Relaxed structures: GaAlPSb

Films of GaAlPSb with (11-20) faces were cut to different thicknesses. Each has the bulk's composition, and bare surfaces. Indices refer to the conventional cell of the ordered crystal (R3m). The in-plane lattice was held at the bulk's, and all atoms relaxed.

The (11-20) surface of GaAlPSb (R3m), 4.1 Å film, relaxed in PBEsol (VASP):
8
Lattice="7.1411 0.0002 0 -2.3563 6.7024 0 0 0 15.0515" pbc="T T F"
Sb 1.002 4.321 6.025
P 5.755 0.98 6.533
Ga -1.047 3.183 7.244
Al 1.486 6.597 7.321
Al 2.664 3.246 7.731
Ga -2.225 6.534 7.808
P 4.577 4.331 8.519
Sb 2.18 0.97 9.026

The (11-20) surface of GaAlPSb (R3m), 6.2 Å film, relaxed in PBEsol (VASP):
12
Lattice="7.1411 0.0002 0 -2.3563 6.7024 0 0 0 17.1029" pbc="T T F"
Sb 1.221 4.108 6.087
P 5.959 0.879 6.455
Al 1.519 6.617 6.854
Ga -1.091 3.172 6.994
Ga 6.81 0.069 8.551
Sb 2.176 0.972 8.551
Al 2.281 3.634 8.551
P 4.599 4.313 8.551
Ga -1.091 3.172 10.109
Al 1.519 6.617 10.249
P 5.959 0.879 10.648
Sb 1.221 4.108 11.016

The (11-20) surface of GaAlPSb (R3m), 8.2 Å film, relaxed in PBEsol (VASP):
16
Lattice="7.1411 0.0002 0 -2.3563 6.7024 0 0 0 19.1544" pbc="T T F"
Sb 1.187 4.14 5.933
P 5.969 0.867 6.584
Al 1.551 6.539 6.994
Ga -0.994 3.169 7.111
Al 2.39 3.54 8.252
Ga 6.893 0.002 8.581
P 4.645 4.266 8.569
Sb 2.247 0.935 8.69
Sb 1.069 4.287 10.465
P 5.823 0.915 10.585
Ga 5.715 3.354 10.573
Al 3.569 0.189 10.902
Ga -2.172 6.52 12.043
Al 2.729 3.188 12.16
P 4.791 4.218 12.571
Sb 2.365 0.789 13.222
